Relaxed structures: InAlAsSb

Biaxial strain was applied to InAlAsSb in the (10-10) plane. Positive strain is tensile. Indices refer to the conventional cell of the ordered crystal (P3m1). The atoms and the rest of the lattice relaxed, so that the only stress is the imposed one.

InAlAsSb (P3m1), -0.75% biaxial strain in the (10-10) plane, relaxed in PBEsol:
{"group": "Cm", "cell": {"a": 7.521, "b": 4.285, "c": 7.03, "beta": 90.02}, "sites": [["Al", "2a", 0.1664, 0.5, 0.0138], ["As", "2a", 0.1686, 0.5, 0.3632], ["In", "2a", 0.0004, 0, 0.4875], ["Sb", "2a", 0.498, 0.5, 0.8865]]}

InAlAsSb (P3m1), +0.75% biaxial strain in the (10-10) plane, relaxed in PBEsol:
{"group": "Cm", "cell": {"a": 7.437, "b": 4.35, "c": 7.136, "beta": 90.01}, "sites": [["Al", "2a", 0.3333, 0, 0.015], ["As", "2a", 0.335, 0, 0.3621], ["In", "2a", 0.0001, 0, 0.4884], ["Sb", "2a", 0.4982, 0.5, 0.8855]]}

InAlAsSb (P3m1), +1.5% biaxial strain in the (10-10) plane, relaxed in PBEsol:
{"group": "Cm", "cell": {"a": 7.399, "b": 4.383, "c": 7.189, "beta": 90.03}, "sites": [["Al", "2a", 0.167, 0.5, 0.9845], ["As", "2a", 0.1632, 0.5, 0.6384], ["In", "2a", 0.4995, 0.5, 0.5112], ["Sb", "2a", 0.0036, 0, 0.1148]]}

InAlAsSb (P3m1), +1.5% biaxial strain in the (10-10) plane, other dimensions held, relaxed in PBEsol:
{"group": "Cm", "cell": {"a": 7.479, "b": 4.383, "c": 7.189, "beta": 90.0}, "sites": [["Al", "2a", 0.1667, 0.5, 0.9849], ["As", "2a", 0.1648, 0.5, 0.6381], ["In", "2a", 0.4999, 0.5, 0.5118], ["Sb", "2a", 0.0019, 0, 0.1143]]}
